Relaxed structures: RuIn2

One point defect at a time was put into RuIn2: Ru vacancy; In-on-Ru antisite; In interstitial. The perfect cell has 24 atoms. Its lattice was held, and the atoms relaxed.

A neutral Ru vacancy in RuIn2 (P4/mmm), 24-atom cell, relaxed in r2SCAN:
{"group": "I4/mmm", "cell": {"a": 9.111, "c": 12.176}, "sites": [["In", "16n", 0, 0.249, 0.1239], ["In", "16n", 0, 0.2495, 0.3743], ["Ru", "2b", 0, 0, 0.5], ["Ru", "4c", 0, 0.5, 0], ["Ru", "4d", 0, 0.5, 0.25], ["Ru", "4e", 0, 0, 0.2452]]}

A neutral Ru vacancy in RuIn2 (P4/mmm), 24-atom cell, relaxed in PBEsol:
{"group": "I4/mmm", "cell": {"a": 9.058, "c": 12.11}, "sites": [["In", "16n", 0, 0.2482, 0.1235], ["In", "16n", 0, 0.2496, 0.3743], ["Ru", "2b", 0, 0, 0.5], ["Ru", "4c", 0, 0.5, 0], ["Ru", "4d", 0, 0.5, 0.25], ["Ru", "4e", 0, 0, 0.246]]}

A neutral In-on-Ru antisite in RuIn2 (P4/mmm), 24-atom cell, relaxed in r2SCAN:
{"group": "I4/mmm", "cell": {"a": 9.111, "c": 12.176}, "sites": [["In", "2a", 0, 0, 0], ["In", "16n", 0, 0.2454, 0.3744], ["In", "16n", 0, 0.264, 0.1292], ["Ru", "2b", 0, 0, 0.5], ["Ru", "4c", 0, 0.5, 0], ["Ru", "4d", 0, 0.5, 0.25], ["Ru", "4e", 0, 0, 0.2278]]}

A neutral In-on-Ru antisite in RuIn2 (P4/mmm), 24-atom cell, relaxed in PBEsol:
{"group": "I4/mmm", "cell": {"a": 9.058, "c": 12.11}, "sites": [["In", "2a", 0, 0, 0], ["In", "16n", 0, 0.2455, 0.3743], ["In", "16n", 0, 0.2634, 0.1289], ["Ru", "2b", 0, 0, 0.5], ["Ru", "4c", 0, 0.5, 0], ["Ru", "4d", 0, 0.5, 0.25], ["Ru", "4e", 0, 0, 0.2292]]}

A neutral In interstitial in RuIn2 (P4/mmm), 24-atom cell, relaxed in r2SCAN:
{"group": "I4/mmm", "cell": {"a": 9.111, "c": 12.176}, "sites": [["In", "2b", 0, 0, 0.5], ["In", "16n", 0, 0.2445, 0.1226], ["In", "16n", 0, 0.2721, 0.3673], ["Ru", "8f", 0.25, 0.25, 0.25], ["Ru", "8h", 0.2425, 0.2425, 0.5]]}

A neutral In interstitial in RuIn2 (P4/mmm), 24-atom cell, relaxed in PBEsol:
{"group": "I4/mmm", "cell": {"a": 9.058, "c": 12.11}, "sites": [["In", "2b", 0, 0, 0.5], ["In", "16n", 0, 0.2428, 0.1225], ["In", "16n", 0, 0.2752, 0.3675], ["Ru", "8f", 0.25, 0.25, 0.25], ["Ru", "8h", 0.2419, 0.2419, 0.5]]}
